Relaxed structures: HfTi2NiSi4

A uniaxial stress strained HfTi2NiSi4 along [001]. Positive strain is tensile. Indices refer to the conventional cell of the ordered crystal (Pm). The atoms and the rest of the lattice relaxed, so that the only stress is the imposed one.

HfTi2NiSi4 (Pm), relaxed in PBEsol (VASP):
{"group": "Pm", "cell": {"a": 4.96, "b": 3.815, "c": 6.218, "beta": 101.18}, "sites": [["Hf", "1a", 0.8379, 0, 0.1805], ["Ni", "1b", 0.0377, 0.5, 0.8965], ["Si", "1a", 0.2328, 0, 0.5516], ["Si", "1a", 0.2817, 0, 0.9876], ["Si", "1b", 0.5636, 0.5, 0.9134], ["Si", "1b", 0.921, 0.5, 0.4871], ["Ti", "1a", 0.7354, 0, 0.6846], ["Ti", "1b", 0.3899, 0.5, 0.2987]]}

HfTi2NiSi4 (Pm), -0.5% uniaxial strain along [001], relaxed in PBEsol (VASP):
{"group": "Pm", "cell": {"a": 4.963, "b": 3.828, "c": 6.187, "beta": 101.37}, "sites": [["Hf", "1a", 0.8364, 0, 0.1802], ["Ni", "1b", 0.0372, 0.5, 0.897], ["Si", "1a", 0.2339, 0, 0.552], ["Si", "1a", 0.2804, 0, 0.9878], ["Si", "1b", 0.5619, 0.5, 0.9114], ["Si", "1b", 0.9224, 0.5, 0.4873], ["Ti", "1a", 0.7373, 0, 0.6844], ["Ti", "1b", 0.3905, 0.5, 0.3]]}

HfTi2NiSi4 (Pm), -1% uniaxial strain along [001], relaxed in PBEsol (VASP):
{"group": "Pm", "cell": {"a": 4.967, "b": 3.842, "c": 6.156, "beta": 101.57}, "sites": [["Hf", "1a", 0.8348, 0, 0.1799], ["Ni", "1b", 0.0368, 0.5, 0.8976], ["Si", "1a", 0.235, 0, 0.5524], ["Si", "1a", 0.2791, 0, 0.9879], ["Si", "1b", 0.5601, 0.5, 0.9094], ["Si", "1b", 0.9237, 0.5, 0.4874], ["Ti", "1a", 0.7393, 0, 0.6842], ["Ti", "1b", 0.3912, 0.5, 0.3012]]}

HfTi2NiSi4 (Pm), -1.5% uniaxial strain along [001], relaxed in PBEsol (VASP):
{"group": "Pm", "cell": {"a": 4.97, "b": 3.856, "c": 6.125, "beta": 101.76}, "sites": [["Hf", "1a", 0.8333, 0, 0.1797], ["Ni", "1b", 0.0362, 0.5, 0.8983], ["Si", "1a", 0.2361, 0, 0.5528], ["Si", "1a", 0.2778, 0, 0.9879], ["Si", "1b", 0.5584, 0.5, 0.9073], ["Si", "1b", 0.925, 0.5, 0.4875], ["Ti", "1a", 0.7412, 0, 0.684], ["Ti", "1b", 0.392, 0.5, 0.3025]]}

HfTi2NiSi4 (Pm), -1.5% uniaxial strain along [001], other dimensions held, relaxed in PBEsol (VASP):
{"group": "Pm", "cell": {"a": 4.957, "b": 3.815, "c": 6.124, "beta": 101.01}, "sites": [["Hf", "1a", 0.8358, 0, 0.1795], ["Ni", "1b", 0.0382, 0.5, 0.8966], ["Si", "1a", 0.2327, 0, 0.5533], ["Si", "1a", 0.2818, 0, 0.9886], ["Si", "1b", 0.5614, 0.5, 0.9101], ["Si", "1b", 0.923, 0.5, 0.4868], ["Ti", "1a", 0.7356, 0, 0.6836], ["Ti", "1b", 0.3915, 0.5, 0.3015]]}
